Relaxed structures: Na2Ag2SeTe

In Na2Ag2SeTe, a fraction x of the Se atoms was replaced by S. Every composition used one cell of 12 atoms with 2 of these sites, and the atoms and the lattice relaxed.

Na2Ag2SeTe (P4mm), relaxed in PBEsol (VASP):
{"group": "P4mm", "cell": {"a": 4.344, "c": 7.31}, "sites": [["Ag", "2c", 0, 0.5, 0.4902], ["Na", "1a", 0, 0, 0.1738], ["Na", "1b", 0.5, 0.5, 0.8455], ["Se", "1b", 0.5, 0.5, 0.2555], ["Te", "1a", 0, 0, 0.7447]]}

Na2Ag2SeTe (P4mm), relaxed in PBEsol+D3 (SIESTA):
{"group": "P4mm", "cell": {"a": 4.305, "c": 7.24}, "sites": [["Ag", "2c", 0, 0.5, 0.4903], ["Na", "1a", 0, 0, 0.8425], ["Na", "1b", 0.5, 0.5, 0.1758], ["Se", "1a", 0, 0, 0.2475], ["Te", "1b", 0.5, 0.5, 0.7536]]}

Na4Ag4SeSTe2 (I4mm), relaxed in PBEsol+D3 (SIESTA):
{"group": "I4mm", "cell": {"a": 6.047, "c": 14.399}, "sites": [["Ag", "8c", 0.247, 0.247, 0.2428], ["Na", "2a", 0, 0, 0.4205], ["Na", "2a", 0, 0, 0.9297], ["Na", "4b", 0, 0.5, 0.0875], ["S", "2a", 0, 0, 0.1288], ["Se", "2a", 0, 0, 0.622], ["Te", "4b", 0, 0.5, 0.3765]]}

Na2Ag2STe (P4mm), relaxed in PBEsol (VASP):
{"group": "P4mm", "cell": {"a": 4.275, "c": 7.228}, "sites": [["Ag", "2c", 0, 0.5, 0.4819], ["Na", "1a", 0, 0, 0.8594], ["Na", "1b", 0.5, 0.5, 0.172], ["S", "1a", 0, 0, 0.2597], ["Te", "1b", 0.5, 0.5, 0.7451]]}
